Relaxed structures: Ag3In

In Ag3In, a fraction x of the In atoms was replaced by Au. Every composition used one cell of 16 atoms with 4 of these sites, and the atoms and the lattice relaxed.

Ag12In3Au (Im-3m), relaxed in PBEsol (VASP):
{"group": "Im-3m", "cell": {"a": 8.234}, "sites": [["Ag", "24h", 0, 0.2485, 0.2485], ["Au", "2a", 0, 0, 0], ["In", "6b", 0, 0, 0.5]]}

Ag6InAu (P4/mmm), relaxed in r2SCAN (VASP):
{"group": "P4/mmm", "cell": {"a": 5.909, "c": 4.095}, "sites": [["Ag", "2f", 0, 0.5, 0], ["Ag", "4k", 0.247, 0.247, 0.5], ["Au", "1a", 0, 0, 0], ["In", "1c", 0.5, 0.5, 0]]}

Ag6InAu (P4/mmm), relaxed in PBEsol (VASP):
{"group": "P4/mmm", "cell": {"a": 5.826, "c": 4.055}, "sites": [["Ag", "2f", 0, 0.5, 0], ["Ag", "4k", 0.2471, 0.2471, 0.5], ["Au", "1a", 0, 0, 0], ["In", "1c", 0.5, 0.5, 0]]}

Ag12InAu3 (Im-3m), relaxed in PBEsol (VASP):
{"group": "Im-3m", "cell": {"a": 8.153}, "sites": [["Ag", "24h", 0, 0.2512, 0.2512], ["Au", "6b", 0, 0, 0.5], ["In", "2a", 0, 0, 0]]}
